Relaxed structures: SrAs2S4

In SrAs2S4, a fraction x of the S atoms was replaced by Se. Every composition used one cell of 7 atoms with 4 of these sites, and the atoms and the lattice relaxed.

SrAs2S4 (P1), relaxed in MS-PBEl (VASP):
7
Lattice="0.3422 5.7183 0.0633 1.1453 -1.8444 -5.6371 -6.1605 0.2385 0.1186" pbc="T T T"
S 0.582 0.99 -5.441
S -1.899 -1.446 -4.927
As -1.583 0.852 -4.916
S -1.585 1.305 -2.678
As -1.029 3.592 -2.508
S -5.026 4.075 -2.494
Sr -5.769 5.907 0.063

SrAs2S4 (P1), relaxed in optB88-vdW (CP2K):
7
Lattice="0.4237 5.6759 0.137 1.0313 -1.8801 -5.57 -5.8633 0.1339 0.0908" pbc="T T T"
S 0.612 0.968 -5.275
S -1.844 -1.522 -4.952
As -1.617 0.827 -4.824
S -1.68 1.188 -2.538
S -4.592 3.82 -2.461
As -0.924 3.508 -2.383
Sr -5.766 0.116 -0.14

SrAs2SeS3 (P1), relaxed in MS-PBEl (VASP):
7
Lattice="0.3233 5.7732 0.0238 1.251 -1.8353 -5.6257 -6.4257 0.2817 0.1722" pbc="T T T"
S 0.672 1.015 -5.363
Se -1.969 -1.48 -4.986
As -1.505 0.961 -4.916
S -1.593 1.358 -2.675
As -1.053 3.638 -2.518
S -5.318 4.188 -2.444
Sr 0.288 5.72 -0.082

SrAs2Se2S2 (P1), relaxed in MS-PBEl (VASP):
7
Lattice="0.3298 5.7546 0.0796 1.2719 -1.885 -5.7224 -6.4512 0.2778 0.1904" pbc="T T T"
S 0.645 0.994 -5.459
Se -1.957 -1.511 -5.053
As -1.523 0.93 -4.956
S -1.613 1.301 -2.701
As -1.081 3.57 -2.518
Se -5.207 4.085 -2.377
Sr -0.028 -0.012 -0.14

SrAs2Se2S2 (P1), relaxed in optB88-vdW (CP2K):
7
Lattice="0.3876 5.7253 0.154 1.2691 -1.937 -5.6449 -6.1932 0.1989 0.2701" pbc="T T T"
S 0.786 0.946 -5.232
Se -1.852 -1.589 -5.065
As -1.452 0.904 -4.856
S -1.673 1.208 -2.556
As -0.95 3.499 -2.377
Se -4.778 3.868 -2.179
Sr -0.01 0.012 -0.191

SrAs2Se3S (P1), relaxed in MS-PBEl (VASP):
7
Lattice="0.2995 5.8126 0.0801 1.2943 -1.9107 -5.7695 -6.474 0.31 0.1972" pbc="T T T"
S 0.667 0.985 -5.493
Se -1.92 -1.547 -5.085
As -1.509 0.896 -5.074
Se -1.743 1.31 -2.688
As -1.073 3.69 -2.558
Se -5.222 4.198 -2.386
Sr -0.016 -0.031 -0.097

SrAs2Se4 (P1), relaxed in MS-PBEl (VASP):
7
Lattice="0.3262 6.0207 0.0287 1.1831 -1.9174 -5.8031 -6.387 0.2777 0.1051" pbc="T T T"
Se 0.602 1.116 -5.705
Se -1.977 -1.518 -5.144
As -1.716 0.905 -5.105
Se -1.69 1.362 -2.728
Se -5.156 4.359 -2.576
As -1.086 3.768 -2.536
Sr -6.34 0.269 -0.014

SrAs2Se4 (P1), relaxed in optB88-vdW (CP2K):
7
Lattice="0.3244 5.9601 0.1237 1.3022 -1.9966 -5.7274 -6.1608 0.267 0.2893" pbc="T T T"
Se 0.902 1.02 -5.302
Se -1.794 -1.635 -5.096
As -1.508 0.859 -4.989
Se -1.823 1.273 -2.573
As -0.926 3.693 -2.397
Se -4.737 4.213 -2.264
Sr -0.001 0.026 -0.217
